Relaxed structures: Ni2CuIn2

Films of Ni2CuIn2 with (10-10) faces were cut to different thicknesses. Each has the bulk's composition, and bare surfaces. Indices refer to the conventional cell of the ordered crystal (P-3m1). The in-plane lattice was held at the bulk's, and all atoms relaxed.

The (10-10) surface of Ni2CuIn2 (P-3m1), 3.6 Å film, relaxed in r2SCAN:
5
Lattice="4.1471 0 0 0 5.2887 0 0 0 15.3783" pbc="T T F"
In 0 3.37 6.357
Ni 0 0.748 6.777
Cu 2.074 0 7.689
Ni 0 4.541 8.601
In 0 1.918 9.022

The (10-10) surface of Ni2CuIn2 (P-3m1), 3.6 Å film, relaxed in PBEsol:
5
Lattice="4.1251 0 0 0 5.2666 0 0 0 15.3783" pbc="T T F"
In 0 3.353 6.362
Ni 0 0.746 6.775
Cu 2.063 0 7.689
Ni 0 4.52 8.603
In 0 1.914 9.016

The (10-10) surface of Ni2CuIn2 (P-3m1), 7.1 Å film, relaxed in r2SCAN:
10
Lattice="4.1471 0 0 0 5.2887 0 0 0 18.9458" pbc="T T F"
In 0 3.359 6.404
Ni 0 0.696 6.69
Cu 2.074 5.266 7.692
Ni 0 4.516 8.761
In 0 1.768 8.981
In 2.074 3.521 9.965
Ni 2.074 0.773 10.185
Cu 0 0.023 11.253
Ni 2.074 4.592 12.255
In 2.074 1.93 12.542

The (10-10) surface of Ni2CuIn2 (P-3m1), 7.1 Å film, relaxed in PBEsol:
10
Lattice="4.1251 0 0 0 5.2666 0 0 0 18.9458" pbc="T T F"
In 0 3.348 6.427
Ni 0 0.701 6.704
Cu 2.063 5.235 7.69
Ni 0 4.508 8.781
In 0 1.77 8.985
In 2.063 3.497 9.961
Ni 2.063 0.758 10.165
Cu 0 0.031 11.256
Ni 2.063 4.566 12.242
In 2.063 1.919 12.519

The (10-10) surface of Ni2CuIn2 (P-3m1), 10.7 Å film, relaxed in r2SCAN:
15
Lattice="4.1471 0 0 0 5.2887 0 0 0 22.5133" pbc="T T F"
In 0 3.397 6.448
Ni 0 0.731 6.694
Cu 2.074 5.246 7.651
Ni 0 4.556 8.813
In 0 1.811 8.969
Ni 2.074 0.742 10.073
In 2.074 3.512 10.053
Cu 0 0 11.257
Ni 2.074 4.546 12.441
In 2.074 1.777 12.461
In 0 3.478 13.544
Ni 0 0.732 13.7
Cu 2.074 0.043 14.862
Ni 0 4.557 15.819
In 0 1.891 16.065

The (10-10) surface of Ni2CuIn2 (P-3m1), 10.7 Å film, relaxed in PBEsol:
15
Lattice="4.1251 0 0 0 5.2666 0 0 0 22.5133" pbc="T T F"
In 0 3.385 6.478
Ni 0 0.735 6.718
Cu 2.063 5.221 7.663
Ni 0 4.545 8.834
In 0 1.813 8.987
Ni 2.063 0.734 10.073
In 2.063 3.494 10.063
Cu 0 0 11.257
Ni 2.063 4.532 12.44
In 2.063 1.773 12.45
In 0 3.453 13.527
Ni 0 0.721 13.68
Cu 2.063 0.045 14.85
Ni 0 4.532 15.795
In 0 1.882 16.035

The (10-10) surface of Ni2CuIn2 (P-3m1), 14.3 Å film, relaxed in r2SCAN:
20
Lattice="4.1471 0 0 0 5.2887 0 0 0 26.0808" pbc="T T F"
In 0 3.377 6.43
Ni 0 0.706 6.683
Cu 2.074 5.215 7.639
Ni 0 4.547 8.803
In 0 1.804 8.957
In 2.074 3.511 10.046
Ni 2.074 0.743 10.055
Cu 0 5.268 11.249
In 2.074 1.792 12.443
Ni 2.074 4.546 12.441
Ni 0 0.743 13.64
In 0 3.497 13.637
Cu 2.074 0.021 14.832
In 0 1.778 16.035
Ni 0 4.545 16.026
In 2.074 3.485 17.124
Ni 2.074 0.742 17.278
Cu 0 0.073 18.442
Ni 2.074 4.583 19.398
In 2.074 1.912 19.651

The (10-10) surface of Ni2CuIn2 (P-3m1), 14.3 Å film, relaxed in PBEsol:
20
Lattice="4.1251 0 0 0 5.2666 0 0 0 26.0808" pbc="T T F"
In 0 3.365 6.469
Ni 0 0.712 6.716
Cu 2.063 5.191 7.66
Ni 0 4.536 8.832
In 0 1.806 8.983
Ni 2.063 0.736 10.067
In 2.063 3.494 10.063
Cu 0 5.247 11.259
In 2.063 1.789 12.445
Ni 2.063 4.53 12.445
Ni 0 0.736 13.636
In 0 3.478 13.636
Cu 2.063 0.02 14.822
In 0 1.773 16.018
Ni 0 4.531 16.014
In 2.063 3.461 17.097
Ni 2.063 0.73 17.249
Cu 0 0.075 18.42
Ni 2.063 4.555 19.365
In 2.063 1.902 19.612
